Relaxed structures: TiTaSb

Shear strain was applied to TiTaSb between [001] and [110]. The strain is the decrease of the right angle between them, in hundredths of a radian. Indices refer to the conventional cell of the ordered crystal (I4/mmm). Only the atoms relaxed in the strained cells.

TiTaSb (I4/mmm), relaxed in vdW-DF3-opt1 (Quantum ESPRESSO):
{"group": "I4/mmm", "cell": {"a": 4.008, "c": 14.302}, "sites": [["Sb", "4e", 0, 0, 0.3514], ["Ta", "4c", 0, 0.5, 0], ["Ti", "4e", 0, 0, 0.1575]]}

TiTaSb (I4/mmm), relaxed in rev-vdW-DF2 (VASP):
{"group": "I4/mmm", "cell": {"a": 4.026, "c": 14.351}, "sites": [["Sb", "4e", 0, 0, 0.3515], ["Ta", "4c", 0, 0.5, 0], ["Ti", "4e", 0, 0, 0.1572]]}

TiTaSb (I4/mmm), relaxed in HSE03 (our DFT code):
{"group": "I4/mmm", "cell": {"a": 4.023, "c": 14.283}, "sites": [["Sb", "4e", 0, 0, 0.3528], ["Ta", "4c", 0, 0.5, 0], ["Ti", "4e", 0, 0, 0.159]]}

TiTaSb (I4/mmm), relaxed in HSE06 (our DFT code):
{"group": "I4/mmm", "cell": {"a": 4.019, "c": 14.268}, "sites": [["Sb", "4e", 0, 0, 0.3529], ["Ta", "4c", 0, 0.5, 0], ["Ti", "4e", 0, 0, 0.1592]]}

TiTaSb (I4/mmm), relaxed in LDA (SIESTA):
{"group": "I4/mmm", "cell": {"a": 3.966, "c": 14.217}, "sites": [["Sb", "4e", 0, 0, 0.3514], ["Ta", "4c", 0, 0.5, 0], ["Ti", "4e", 0, 0, 0.158]]}

TiTaSb (I4/mmm), +1.8% shear strain between [001] and [110], relaxed in r2SCAN (our DFT code):
{"group": "C2/m", "cell": {"a": 5.707, "b": 5.707, "c": 7.664, "beta": 110.82}, "sites": [["Sb", "4i", 0.143, 0.5, 0.2951], ["Ta", "4e", 0.25, 0.25, 0], ["Ti", "4i", 0.1521, 0, 0.3152]]}

TiTaSb (I4/mmm), +1.8% shear strain between [001] and [110], relaxed in PBEsol (our DFT code):
{"group": "C2/m", "cell": {"a": 5.648, "b": 5.648, "c": 7.625, "beta": 110.7}, "sites": [["Sb", "4i", 0.1426, 0.5, 0.2956], ["Ta", "4e", 0.25, 0.25, 0], ["Ti", "4i", 0.1524, 0, 0.3171]]}

TiTaSb (I4/mmm), +1.8% shear strain between [001] and [110], relaxed in r2SCAN+SOC (our DFT code):
{"group": "C2/m", "cell": {"a": 5.71, "b": 5.71, "c": 7.654, "beta": 110.86}, "sites": [["Sb", "4i", 0.1429, 0.5, 0.295], ["Ta", "4e", 0.25, 0.25, 0], ["Ti", "4i", 0.1518, 0, 0.3145]]}

TiTaSb (I4/mmm), +1.8% shear strain between [001] and [110], relaxed in HSE03 (our DFT code):
{"group": "C2/m", "cell": {"a": 5.689, "b": 5.689, "c": 7.64, "beta": 110.82}, "sites": [["Sb", "4i", 0.1423, 0.5, 0.2945], ["Ta", "4e", 0.25, 0.25, 0], ["Ti", "4i", 0.1529, 0, 0.318]]}

TiTaSb (I4/mmm), +1.8% shear strain between [001] and [110], relaxed in HSE06 (our DFT code):
{"group": "C2/m", "cell": {"a": 5.684, "b": 5.684, "c": 7.633, "beta": 110.83}, "sites": [["Sb", "4i", 0.1422, 0.5, 0.2943], ["Ta", "4e", 0.25, 0.25, 0], ["Ti", "4i", 0.1531, 0, 0.3184]]}

TiTaSb (I4/mmm), +3.6% shear strain between [001] and [110], relaxed in r2SCAN (our DFT code):
{"group": "C2/m", "cell": {"a": 5.708, "b": 5.707, "c": 7.616, "beta": 109.93}, "sites": [["Sb", "4i", 0.1385, 0.5, 0.2952], ["Ta", "4e", 0.25, 0.25, 0], ["Ti", "4i", 0.1467, 0, 0.3154]]}

TiTaSb (I4/mmm), +3.6% shear strain between [001] and [110], relaxed in PBEsol (our DFT code):
{"group": "C2/m", "cell": {"a": 5.649, "b": 5.648, "c": 7.578, "beta": 109.81}, "sites": [["Sb", "4i", 0.1376, 0.5, 0.2958], ["Ta", "4e", 0.25, 0.25, 0], ["Ti", "4i", 0.1465, 0, 0.3173]]}

TiTaSb (I4/mmm), +3.6% shear strain between [001] and [110], relaxed in r2SCAN+SOC (our DFT code):
{"group": "C2/m", "cell": {"a": 5.71, "b": 5.71, "c": 7.607, "beta": 109.97}, "sites": [["Sb", "4i", 0.1384, 0.5, 0.2951], ["Ta", "4e", 0.25, 0.25, 0], ["Ti", "4i", 0.1464, 0, 0.3147]]}

TiTaSb (I4/mmm), +3.6% shear strain between [001] and [110], relaxed in HSE03 (our DFT code):
{"group": "C2/m", "cell": {"a": 5.69, "b": 5.689, "c": 7.593, "beta": 109.93}, "sites": [["Sb", "4i", 0.1374, 0.5, 0.2946], ["Ta", "4e", 0.25, 0.25, 0], ["Ti", "4i", 0.1468, 0, 0.3181]]}

TiTaSb (I4/mmm), +3.6% shear strain between [001] and [110], relaxed in HSE06 (our DFT code):
{"group": "C2/m", "cell": {"a": 5.685, "b": 5.684, "c": 7.586, "beta": 109.93}, "sites": [["Sb", "4i", 0.1373, 0.5, 0.2944], ["Ta", "4e", 0.25, 0.25, 0], ["Ti", "4i", 0.1471, 0, 0.3186]]}

TiTaSb (I4/mmm), +5.4% shear strain between [001] and [110], relaxed in r2SCAN (our DFT code):
{"group": "C2/m", "cell": {"a": 5.709, "b": 5.707, "c": 7.569, "beta": 109.03}, "sites": [["Sb", "4i", 0.134, 0.5, 0.2955], ["Ta", "4e", 0.25, 0.25, 0], ["Ti", "4i", 0.1414, 0, 0.3156]]}

TiTaSb (I4/mmm), +5.4% shear strain between [001] and [110], relaxed in PBEsol (our DFT code):
{"group": "C2/m", "cell": {"a": 5.65, "b": 5.648, "c": 7.532, "beta": 108.9}, "sites": [["Sb", "4i", 0.1326, 0.5, 0.296], ["Ta", "4e", 0.25, 0.25, 0], ["Ti", "4i", 0.1406, 0, 0.3176]]}

TiTaSb (I4/mmm), +5.4% shear strain between [001] and [110], relaxed in vdW-DF3-opt1 (Quantum ESPRESSO):
{"group": "C2/m", "cell": {"a": 5.67, "b": 5.668, "c": 7.551, "beta": 108.92}, "sites": [["Sb", "4i", 0.1339, 0.5, 0.2976], ["Ta", "4e", 0.25, 0.25, 0], ["Ti", "4i", 0.1402, 0, 0.3155]]}

TiTaSb (I4/mmm), +5.4% shear strain between [001] and [110], relaxed in rev-vdW-DF2 (VASP):
{"group": "C2/m", "cell": {"a": 5.696, "b": 5.694, "c": 7.578, "beta": 108.95}, "sites": [["Sb", "4i", 0.1335, 0.5, 0.2975], ["Ta", "4e", 0.25, 0.25, 0], ["Ti", "4i", 0.1396, 0, 0.315]]}

TiTaSb (I4/mmm), +5.4% shear strain between [001] and [110], relaxed in r2SCAN+SOC (our DFT code):
{"group": "C2/m", "cell": {"a": 5.712, "b": 5.71, "c": 7.56, "beta": 109.07}, "sites": [["Sb", "4i", 0.134, 0.5, 0.2953], ["Ta", "4e", 0.25, 0.25, 0], ["Ti", "4i", 0.1411, 0, 0.3149]]}

TiTaSb (I4/mmm), +5.4% shear strain between [001] and [110], relaxed in HSE03 (our DFT code):
{"group": "C2/m", "cell": {"a": 5.691, "b": 5.689, "c": 7.546, "beta": 109.02}, "sites": [["Sb", "4i", 0.1326, 0.5, 0.2949], ["Ta", "4e", 0.25, 0.25, 0], ["Ti", "4i", 0.1408, 0, 0.3184]]}

TiTaSb (I4/mmm), +5.4% shear strain between [001] and [110], relaxed in HSE06 (our DFT code):
{"group": "C2/m", "cell": {"a": 5.686, "b": 5.684, "c": 7.539, "beta": 109.03}, "sites": [["Sb", "4i", 0.1325, 0.5, 0.2947], ["Ta", "4e", 0.25, 0.25, 0], ["Ti", "4i", 0.141, 0, 0.3188]]}

TiTaSb (I4/mmm), +5.4% shear strain between [001] and [110], relaxed in LDA (SIESTA):
{"group": "C2/m", "cell": {"a": 5.611, "b": 5.609, "c": 7.501, "beta": 108.84}, "sites": [["Sb", "4i", 0.1336, 0.5, 0.2976], ["Ta", "4e", 0.25, 0.25, 0], ["Ti", "4i", 0.1405, 0, 0.3165]]}
